Crystal record: VRuPdSi3 (Pmm2)

This crystal was derived from VRuCoSi3 (Pmm2; itself made from CoSi2 by substitution) by replacing Co by Pd.

How was it computed?
We optimised the atoms and lattice with plane-wave r2SCAN in our DFT code, keeping the symmetry. We then ran the hybrid HSE06 (our DFT code) and the hybrid HSE03 (our DFT code) on the result. For comparison we relaxed it with the machine-learned potential MACE-MPA-0.

Computing times, on virtual CPUs of a shared AMD EPYC server
Method | k-points | One run
r2SCAN (our DFT code) | 10×10×7 | 78 s on 1 CPU
r2SCAN (VASP) | 10×10×7 | not given
OFR2 (VASP) | 10×10×7 | not given
r2SCAN+rVV10 (our DFT code) | 10×10×7 | 44 s on 1 CPU
HSE03 (our DFT code) | 8×8×6 | 69 s on 4 CPUs
HSE06 (our DFT code) | 8×8×6 | 83 s on 4 CPUs
MACE-MPA-0 | n/a | under 1 s on 1 CPU
One run is the wall time to compute the 6-atom cell from scratch, at fixed geometry with those k-points, plus any analysis of its bands, orbitals and charges, which differs between methods.

HSE06 tends to make a metal's bands too wide and its moments too large, so a GGA is often nearer to measurement. HSE03 tends to make a metal's bands too wide and its moments too large, so a GGA is often nearer to measurement. HSE03 is the screened hybrid HSE with about the range that was first printed for it, which is shorter than HSE06's. The density of states is a broadened average over interpolated bands, and can be 20% or more from the value at the Fermi level itself.

Where are the atoms?
The crystal is orthorhombic (Pmm2). Its primitive cell in POSCAR format:
VRuPdSi3
1.0
3.9458 0 0
0 3.9983 0
0 0 5.8633
Si V Pd Ru
3 1 1 1
Direct
0 0.5 0.2518
0.5 0 0.2598
0.5 0 0.7457
0 0.5 0.7369
0 0 0.9994
0.5 0.5 0.5064

What does the calculation predict?
Property | Method and value
Formation energy (eV/atom) | r2SCAN gives −0.309, MACE-MPA-0 gives −0.289
Volume per atom (Å³) | r2SCAN gives 15.42, MACE-MPA-0 gives 15.93
Bulk modulus (GPa) | MACE-MPA-0 gives 152
Density of states at E_F (states/eV per atom) | r2SCAN gives 0.45, HSE06 gives 0.34, HSE03 gives 0.38

It has no band gap in r2SCAN. It has none in HSE03 or HSE06 either.

What is known of its stability?
At 0 K, MACE-MPA-0 finds no imaginary vibration in a supercell of 48 atoms.